Ba3LaZn4 (P4/mmm)

Ba3LaZn4 was built from Ba3LaAu4 (P4/mmm) by replacing Au by Zn.

How was it computed?
The geometry is from r2SCAN (VASP, 520 eV cutoff) under symmetry constraints. Single-point runs followed with the hybrid HSE06 (VASP). Values from PBEsol (VASP) and the machine-learned potential PET-OMat-S follow a separate relaxation.

Computing times, on virtual CPUs of a shared Intel Xeon server
Method | k-points | One run
r2SCAN (VASP) | 10×10×3 | not given
r2SCAN (GPAW) | 10×10×3 | 7.9 min on 8 CPUs
PBEsol (VASP) | 10×10×3 | not given
OFR2 (VASP) | 10×10×3 | not given
HSE06 (VASP) | 8×8×2 | not given
PET-OMat-S | n/a | under 1 s on 1 CPU
One run is the wall time to compute the 8-atom cell from scratch, at fixed geometry with those k-points, plus any analysis of its bands, orbitals and charges, which differs between methods. HSE06 (VASP) takes its exact exchange from every second k-point along each axis.

HSE06 tends to make a metal's bands too wide and its moments too large, so a GGA is often nearer to measurement. The density of states is a broadened average over interpolated bands, and can be 20% or more from the value at the Fermi level itself.

Where are the atoms?
The crystal is tetragonal (P4/mmm). Its primitive cell in POSCAR format:
Ba3LaZn4
1.0
3.9867 0 0
0 3.9867 0
0 0 15.9827
Ba La Zn
3 1 4
Direct
0 0 0
0 0 0.2598
0 0 0.7402
0 0 0.5
0.5 0.5 0.1272
0.5 0.5 0.8728
0.5 0.5 0.401
0.5 0.5 0.599

What does the calculation predict?
Method | Formation energy (eV/atom) | Volume per atom (Å³) | Bulk modulus (GPa) | Density of states at E_F (states/eV per atom)
r2SCAN | −0.199 | 31.75 | n/a | 0.79
HSE06 | n/a | n/a | n/a | 0.56
PBEsol | −0.163 | 29.86 | n/a | 0.80
PET-OMat-S | −0.201 | 32.56 | 25 | n/a

It has no band gap in r2SCAN. It has none in HSE06 either.

What is known of its stability?
At 0 K, PET-OMat-S finds no imaginary vibration in a supercell of 32 atoms.